Computed properties of Rh2AgSn2 (P4/mbm)

The starting structure is a calculated one from the Alexandria database (agm003010243).

We optimised the atoms and lattice with plane-wave r2SCAN in our DFT code, keeping the symmetry. We then ran the hybrid HSE06 (our DFT code) on the result. For comparison we relaxed it with PBEsol (our DFT code) and the machine-learned potential MACE-MPA-0.

Computing times, on virtual CPUs of a shared AMD EPYC server
Method | k-points | One run
r2SCAN (our DFT code) | 4×4×11 | 72 s on 1 CPU
r2SCAN (VASP) | 4×4×11 | not given
PBEsol (our DFT code) | 4×4×11 | 53 s on 1 CPU
r2SCAN+D3(BJ)-ATM (our DFT code) | 4×4×11 | 48 s on 1 CPU
HSE06 (our DFT code) | 4×4×10 | 76 s on 6 CPUs
MACE-MPA-0 | n/a | under 1 s on 1 CPU
One run is the wall time to compute the 10-atom cell from scratch, at fixed geometry with those k-points, plus any analysis of its bands, orbitals and charges, which differs between methods.

HSE06 tends to make a metal's bands too wide and its moments too large, so a GGA is often nearer to measurement. The density of states is a broadened average over interpolated bands, and can be 20% or more from the value at the Fermi level itself.

data_Rh2AgSn2
_symmetry_space_group_name_H-M 'P4/mbm'
_symmetry_Int_Tables_number 127
_cell_length_a 7.571
_cell_length_b 7.571
_cell_length_c 3.077
_cell_angle_alpha 90
_cell_angle_beta 90
_cell_angle_gamma 90
loop_
_atom_site_label
_atom_site_fract_x
_atom_site_fract_y
_atom_site_fract_z
Rh1 0.36 0.14 0
Ag1 0 0 0
Sn1 0.1573 0.3427 0.5

Formation energy (eV/atom): r2SCAN gives −0.326, PBEsol gives −0.350, MACE-MPA-0 gives −0.324
Volume per atom (Å³): r2SCAN gives 17.64, PBEsol gives 17.31, MACE-MPA-0 gives 18.15
Bulk modulus (GPa): PBEsol gives 156, MACE-MPA-0 gives 124
Density of states at E_F (states/eV per atom): r2SCAN gives 0.34, HSE06 gives 0.23, PBEsol gives 0.39
Shear modulus (GPa): PBEsol gives 52, MACE-MPA-0 gives 38
Debye temperature from elasticity (K): PBEsol gives 287, MACE-MPA-0 gives 248
Highest phonon at Γ (cm⁻¹): PBEsol gives 252, MACE-MPA-0 gives 211

It has no band gap in r2SCAN. It has none in HSE06 either.

At 0 K, PBEsol finds no imaginary vibration at the zone centre.